Crystal record: Au3Ag2Zn (Cmmm)

The starting structure is a calculated one from the Alexandria database (agm003412730). Relaxed with r2SCAN (GPAW) in place of r2SCAN (VASP), this cell has proportions that differ by 2%, so its geometry is uncertain.

Structure relaxed by r2SCAN in the program VASP. Relaxed separately: PBEsol (VASP) and the machine-learned potential PET-MAD-S 1.6.

Computing times, on virtual CPUs of a shared Intel Xeon server
Method | k-points | One run
r2SCAN (VASP) | 9×9×4 | not given
r2SCAN (GPAW) | 9×9×4 | 11 min on 8 CPUs
PBEsol (VASP) | 9×9×4 | not given
PET-MAD-S 1.6 | n/a | under 1 s on 1 CPU
One run is the wall time to compute the 12-atom cell from scratch, at fixed geometry with those k-points, plus any analysis of its bands, orbitals and charges, which differs between methods.

The density of states is a broadened average over interpolated bands, and can be 20% or more from the value at the Fermi level itself. The k-mesh alone can make changes of about 3% in the density of states, so its trend here is hardly resolved.

Formation energy (eV/atom): r2SCAN gives −0.121, PBEsol gives −0.115, PET-MAD-S 1.6 gives −0.116
Volume per atom (Å³): r2SCAN gives 16.87, PBEsol gives 16.32, PET-MAD-S 1.6 gives 17.04
Bulk modulus (GPa): PET-MAD-S 1.6 gives 106
Density of states within 0.4 eV of E_F (states/eV per atom): r2SCAN gives 0.26, PBEsol gives 0.28

It has no band gap in r2SCAN.

At 0 K, PET-MAD-S 1.6 finds no imaginary vibration in a supercell of 48 atoms.

data_Au3Ag2Zn
_symmetry_space_group_name_H-M 'Cmmm'
_symmetry_Int_Tables_number 65
_cell_length_a 4.128
_cell_length_b 12.478
_cell_length_c 7.861
_cell_angle_alpha 90
_cell_angle_beta 90
_cell_angle_gamma 90
loop_
_atom_site_label
_atom_site_fract_x
_atom_site_fract_y
_atom_site_fract_z
Zn1 0 0.3381 0.5
Ag1 0 0 0
Ag2 0 0 0.5
Ag3 0 0.3323 0
Au1 0 0.5 0.2541
Au2 0 0.1703 0.2674